Relaxed structures: In5AsSb4

Films of In5AsSb4 with (100) faces were cut to different thicknesses. Each has the bulk's composition, and bare surfaces. Indices refer to the conventional cell of the ordered crystal (I-4m2). On the cubic axes of the simpler crystal in which As and Sb aren't told apart, (100) is of the type {110}. The in-plane lattice was held at the bulk's, and all atoms relaxed.

The (100) surface of In5AsSb4 (I-4m2), 4.7 Å film, relaxed in PBE (VASP):
20
Lattice="4.6497 0 0 0 32.4791 0 0 0 15.3251" pbc="T T F"
Sb 0 14.414 6.048
Sb 0 1.311 6.066
Sb 0 27.444 6.143
Sb 0 20.803 6.185
As 0 7.89 6.493
In 2.325 13.248 7.231
In 2.325 26.215 7.244
In 2.325 0.196 7.3
In 2.325 19.681 7.402
In 2.325 6.835 7.45
In 0 3.441 7.923
In 0 23.074 7.875
In 0 16.436 8.025
In 0 9.976 8.081
In 0 29.488 8.094
As 2.325 24.129 8.832
Sb 2.325 4.563 9.14
Sb 2.325 11.204 9.183
Sb 2.325 17.55 9.259
Sb 2.325 30.654 9.277

The (100) surface of In5AsSb4 (I-4m2), 7.0 Å film, relaxed in PBE (VASP):
30
Lattice="4.6497 0 0 0 32.4791 0 0 0 17.6503" pbc="T T F"
Sb 0 1.66 6.202
Sb 0 14.696 6.2
Sb 0 21.326 6.194
Sb 0 27.479 6.207
As 0 8.161 6.379
In 2.325 0.192 6.941
In 2.325 13.229 6.935
In 2.325 19.863 6.936
In 2.325 6.864 6.952
In 2.325 26.042 6.991
In 0 2.924 8.825
Sb 2.325 4.669 8.825
In 0 9.33 8.825
Sb 2.325 11.068 8.825
In 0 15.953 8.825
Sb 2.325 17.7 8.825
In 0 22.57 8.825
As 2.325 24.089 8.825
In 0 28.756 8.825
Sb 2.325 30.505 8.825
In 2.325 0.192 10.709
In 2.325 6.864 10.698
In 2.325 13.229 10.715
In 2.325 19.863 10.715
In 2.325 26.042 10.659
As 0 8.161 11.271
Sb 0 1.66 11.448
Sb 0 27.479 11.444
Sb 0 14.696 11.45
Sb 0 21.326 11.457

The (100) surface of In5AsSb4 (I-4m2), 9.3 Å film, relaxed in PBE (VASP):
40
Lattice="4.6497 0 0 0 32.4791 0 0 0 19.9754" pbc="T T F"
Sb 0 1.658 6.105
Sb 0 14.649 6.126
Sb 0 21.333 6.239
Sb 0 27.412 6.236
As 0 8.184 6.302
In 2.325 0.298 7.033
In 2.325 6.949 6.982
In 2.325 13.267 7.021
In 2.325 19.938 7.122
In 2.325 26.108 7.252
In 0 3.095 8.599
In 0 16.063 8.636
In 0 28.98 8.648
In 0 9.459 8.665
Sb 2.325 4.773 8.819
In 0 22.695 8.779
Sb 2.325 11.134 8.896
Sb 2.325 17.742 8.933
Sb 2.325 30.658 8.926
As 2.325 24.157 9.052
As 0 7.918 10.923
Sb 0 1.503 11.042
Sb 0 14.419 11.05
Sb 0 27.374 11.08
In 2.325 6.456 11.196
Sb 0 21.013 11.156
In 2.325 12.74 11.327
In 2.325 25.698 11.31
In 2.325 32.302 11.339
In 2.325 19.334 11.377
In 0 9.868 12.723
In 0 3.698 12.853
In 0 16.537 12.943
In 0 23.189 12.994
In 0 29.507 12.954
Sb 2.325 5.093 13.736
Sb 2.325 11.173 13.739
As 2.325 24.424 13.674
Sb 2.325 30.889 13.849
Sb 2.325 17.897 13.871
